Crystal record: In4GaP2As3 (C2)

The starting structure is that of InAs (F-43m), with 1/5 of the In replaced by Ga and 2/5 of the As replaced by P in one ordered arrangement.

Method
Our DFT code relaxed the cell in r2SCAN, with our DFT code's soft PAW datasets, plane waves to 500 eV, Gaussian smearing of 0.02 eV. That geometry also served for the hybrid HSE06 (VASP). A copy was also relaxed with PBEsol (our DFT code).

Computing times, on virtual CPUs of a shared AMD EPYC server
Method | k-points | One run
r2SCAN (our DFT code) | 5×5×4 | 2.2 min on 2 CPUs
r2SCAN (VASP) | 5×5×4 | not given
PBEsol (our DFT code) | 5×5×4 | 97 s on 1 CPU
MS-PBEl (VASP) | 5×5×4 | not given
r2SCAN+D3(BJ)-ATM (our DFT code) | 5×5×4 | 82 s on 1 CPU
HISS (our DFT code) | 3×3×2 | 2.2 min on 1 CPU
HSE06 (VASP) | 3×3×2 | not given
One run is the wall time to compute the 10-atom cell from scratch, at fixed geometry with those k-points, plus any analysis of its bands, orbitals and charges, which differs between methods. Semilocal runs correct the energies, forces and stresses of HISS (our DFT code) for a coarse k-mesh, and a single run's time leaves them out.

The formation energy's elemental references include orthorhombic P.

Structure
data_In4GaP2As3
_symmetry_space_group_name_H-M 'C2'
_symmetry_Int_Tables_number 5
_cell_length_a 13.231
_cell_length_b 5.938
_cell_length_c 9.371
_cell_angle_alpha 90
_cell_angle_beta 134.85
_cell_angle_gamma 90
loop_
_atom_site_label
_atom_site_fract_x
_atom_site_fract_y
_atom_site_fract_z
P1 0.0955 0.1155 0.4053
Ga1 0 0.3359 0.5
As1 0.3101 0.0834 0.2179
As2 0 0.6002 0
In1 0.2051 0.3511 0.3119
In2 0.4027 0.357 0.1092

Properties
Method | Band gap (eV) | Formation energy (eV/atom) | Volume per atom (Å³) | Bulk modulus (GPa)
r2SCAN | 0.59 | −0.396 | 26.10 | n/a
HSE06 | 0.92 | n/a | n/a | n/a
PBEsol | 0.12 | −0.223 | 25.80 | 63

In r2SCAN the gap is direct; the valence edge is mainly As p and P p; the conduction edge is mainly In s and As s. The hybrid HISS in our DFT code disagrees on the band gap, giving 1.24 eV.

Stability
At 0 K, PBEsol finds no imaginary vibration at the zone centre.